Relaxed structures: ZrTiN2

One point defect at a time was put into ZrTiN2: N vacancy (next to 2 Ti and 4 Zr); Ti vacancy. The perfect cell has 32 atoms. Its lattice was held, and the atoms relaxed.

A neutral N vacancy (next to 2 Ti and 4 Zr) in ZrTiN2 (Pmmn), 32-atom cell, relaxed in PBE (Quantum ESPRESSO):
{"group": "Fmm2", "cell": {"a": 8.91, "b": 12.52, "c": 12.529}, "sites": [["N", "4a", 0, 0, 0.4449], ["N", "4a", 0, 0, 0.6822], ["N", "4a", 0, 0, 0.9456], ["N", "8c", 0, 0.2493, 0.4438], ["N", "8c", 0, 0.2498, 0.6826], ["N", "16e", 0.249, 0.125, 0.0563], ["N", "16e", 0.2495, 0.1253, 0.3173], ["Ti", "8b", 0.25, 0.25, 0.4405], ["Ti", "8c", 0, 0.1244, 0.5605], ["Ti", "8c", 0, 0.1316, 0.0547], ["Ti", "8d", 0.246, 0, 0.9416], ["Zr", "8b", 0.25, 0.25, 0.1831], ["Zr", "8c", 0, 0.1244, 0.8153], ["Zr", "8c", 0, 0.1277, 0.3195], ["Zr", "8d", 0.2472, 0, 0.6836]]}

A neutral Ti vacancy in ZrTiN2 (Pmmn), 32-atom cell, relaxed in PBE (Quantum ESPRESSO):
{"group": "Fmm2", "cell": {"a": 8.91, "b": 12.52, "c": 12.529}, "sites": [["N", "8b", 0.25, 0.25, 0.1943], ["N", "8b", 0.25, 0.25, 0.4339], ["N", "8c", 0, 0.1242, 0.566], ["N", "8c", 0, 0.1252, 0.807], ["N", "8c", 0, 0.1287, 0.3078], ["N", "8c", 0, 0.1298, 0.0631], ["N", "8d", 0.2395, 0, 0.6941], ["N", "8d", 0.2498, 0, 0.4328], ["Ti", "4a", 0, 0, 0.6923], ["Ti", "8c", 0, 0.2454, 0.1904], ["Ti", "16e", 0.2477, 0.1228, 0.3077], ["Zr", "4a", 0, 0, 0.4252], ["Zr", "4a", 0, 0, 0.9377], ["Zr", "8c", 0, 0.2495, 0.9338], ["Zr", "16e", 0.2476, 0.1233, 0.0692]]}
